Relaxed structures: Sc4P3Te

One point defect at a time was put into Sc4P3Te: P vacancy (site 1 of 2); Sc vacancy (3-fold site); Te interstitial. The perfect cell has 48 atoms. Its lattice was held, and the atoms relaxed.

A neutral P vacancy (site 1 of 2) in Sc4P3Te (P63/mmc), 48-atom cell, relaxed in r2SCAN:
{"group": "P-31m", "cell": {"a": 6.66, "c": 25.325}, "sites": [["P", "1b", 0, 0, 0.5], ["P", "2c", "1/3", "2/3", 0], ["P", "2d", "1/3", "2/3", 0.5], ["P", "6k", 0, 0.3304, 0.8822], ["P", "6k", 0, 0.3333, 0.6192], ["Sc", "2e", 0, 0, 0.1718], ["Sc", "2e", 0, 0, 0.3279], ["Sc", "4h", "1/3", "2/3", 0.1726], ["Sc", "4h", "1/3", "2/3", 0.3278], ["Sc", "6k", 0, 0.3333, 0.4425], ["Sc", "6k", 0, 0.3472, 0.0594], ["Te", "6k", 0, 0.3334, 0.2496]]}

A neutral P vacancy (site 1 of 2) in Sc4P3Te (P63/mmc), 48-atom cell, relaxed in PBEsol:
{"group": "P-31m", "cell": {"a": 6.576, "c": 24.978}, "sites": [["P", "1b", 0, 0, 0.5], ["P", "2c", "1/3", "2/3", 0], ["P", "2d", "1/3", "2/3", 0.5], ["P", "6k", 0, 0.3307, 0.8825], ["P", "6k", 0, 0.3333, 0.6186], ["Sc", "2e", 0, 0, 0.1719], ["Sc", "2e", 0, 0, 0.3281], ["Sc", "4h", "1/3", "2/3", 0.1727], ["Sc", "4h", "1/3", "2/3", 0.328], ["Sc", "6k", 0, 0.3333, 0.4425], ["Sc", "6k", 0, 0.3458, 0.0593], ["Te", "6k", 0, 0.3334, 0.2498]]}

A neutral Sc vacancy (3-fold site) in Sc4P3Te (P63/mmc), 48-atom cell, relaxed in r2SCAN:
{"group": "P31m", "cell": {"a": 6.66, "c": 25.325}, "sites": [["P", "1a", 0, 0, 0.0004], ["P", "1a", 0, 0, 0.4999], ["P", "2b", "1/3", "2/3", 0.4999], ["P", "2b", "1/3", "2/3", 0.9998], ["P", "3c", 0, 0.333, 0.8806], ["P", "3c", 0, 0.3334, 0.619], ["P", "3c", 0, 0.6596, 0.1194], ["P", "3c", 0, 0.6667, 0.3808], ["Sc", "1a", 0, 0, 0.3251], ["Sc", "1a", 0, 0, 0.6721], ["Sc", "1a", 0, 0, 0.8275], ["Sc", "2b", "1/3", "2/3", 0.1724], ["Sc", "2b", "1/3", "2/3", 0.3244], ["Sc", "2b", "1/3", "2/3", 0.6721], ["Sc", "2b", "1/3", "2/3", 0.8274], ["Sc", "3c", 0, 0.3291, 0.0613], ["Sc", "3c", 0, 0.3333, 0.4415], ["Sc", "3c", 0, 0.6651, 0.9434], ["Sc", "3c", 0, 0.6668, 0.5576], ["Te", "3c", 0, 0.3279, 0.2503], ["Te", "3c", 0, 0.6666, 0.7499]]}

A neutral Sc vacancy (3-fold site) in Sc4P3Te (P63/mmc), 48-atom cell, relaxed in PBEsol:
{"group": "P31m", "cell": {"a": 6.576, "c": 24.978}, "sites": [["P", "1a", 0, 0, 0.001], ["P", "1a", 0, 0, 0.4997], ["P", "2b", "1/3", "2/3", 0.0004], ["P", "2b", "1/3", "2/3", 0.4996], ["P", "3c", 0, 0.333, 0.8815], ["P", "3c", 0, 0.3334, 0.6184], ["P", "3c", 0, 0.6651, 0.1199], ["P", "3c", 0, 0.6659, 0.3808], ["Sc", "1a", 0, 0, 0.3257], ["Sc", "1a", 0, 0, 0.6721], ["Sc", "1a", 0, 0, 0.8277], ["Sc", "2b", "1/3", "2/3", 0.1723], ["Sc", "2b", "1/3", "2/3", 0.3242], ["Sc", "2b", "1/3", "2/3", 0.6721], ["Sc", "2b", "1/3", "2/3", 0.8276], ["Sc", "3c", 0, 0.3308, 0.0609], ["Sc", "3c", 0, 0.3332, 0.4414], ["Sc", "3c", 0, 0.6655, 0.9432], ["Sc", "3c", 0, 0.6668, 0.5575], ["Te", "3c", 0, 0.3249, 0.2493], ["Te", "3c", 0, 0.6666, 0.75]]}

A neutral Te interstitial in Sc4P3Te (P63/mmc), 48-atom cell, relaxed in r2SCAN:
{"group": "P31m", "cell": {"a": 6.66, "c": 25.325}, "sites": [["P", "1a", 0, 0, 0.1115], ["P", "1a", 0, 0, 0.4797], ["P", "2b", "1/3", "2/3", 0.1113], ["P", "2b", "1/3", "2/3", 0.3739], ["P", "3c", 0, 0.3334, 0.9953], ["P", "3c", 0, 0.3345, 0.5009], ["P", "3c", 0, 0.6594, 0.623], ["P", "3c", 0, 0.6668, 0.8792], ["Sc", "1a", 0, 0, 0.5743], ["Sc", "1a", 0, 0, 0.9393], ["Sc", "2b", "1/3", "2/3", 0.5604], ["Sc", "2b", "1/3", "2/3", 0.9393], ["Sc", "3c", 0, 0.3327, 0.676], ["Sc", "3c", 0, 0.3335, 0.8276], ["Sc", "3c", 0, 0.3344, 0.1627], ["Sc", "3c", 0, 0.3671, 0.3148], ["Sc", "3c", 0, 0.6361, 0.4368], ["Sc", "3c", 0, 0.667, 0.0513], ["Te", "1a", 0, 0, 0.3646], ["Te", "1a", 0, 0, 0.7516], ["Te", "2b", "1/3", "2/3", 0.7512], ["Te", "3c", 0, 0.6727, 0.2392]]}

A neutral Te interstitial in Sc4P3Te (P63/mmc), 48-atom cell, relaxed in PBEsol:
{"group": "P31m", "cell": {"a": 6.576, "c": 24.978}, "sites": [["P", "1a", 0, 0, 0.1109], ["P", "1a", 0, 0, 0.478], ["P", "2b", "1/3", "2/3", 0.1106], ["P", "2b", "1/3", "2/3", 0.3737], ["P", "3c", 0, 0.3303, 0.5014], ["P", "3c", 0, 0.3335, 0.9953], ["P", "3c", 0, 0.6583, 0.6229], ["P", "3c", 0, 0.6669, 0.8799], ["Sc", "1a", 0, 0, 0.5745], ["Sc", "1a", 0, 0, 0.9394], ["Sc", "2b", "1/3", "2/3", 0.561], ["Sc", "2b", "1/3", "2/3", 0.9394], ["Sc", "3c", 0, 0.3315, 0.6763], ["Sc", "3c", 0, 0.3338, 0.8279], ["Sc", "3c", 0, 0.3346, 0.1625], ["Sc", "3c", 0, 0.3661, 0.3144], ["Sc", "3c", 0, 0.6332, 0.4362], ["Sc", "3c", 0, 0.667, 0.0513], ["Te", "1a", 0, 0, 0.3655], ["Te", "1a", 0, 0, 0.7521], ["Te", "2b", "1/3", "2/3", 0.7515], ["Te", "3c", 0, 0.6737, 0.2389]]}
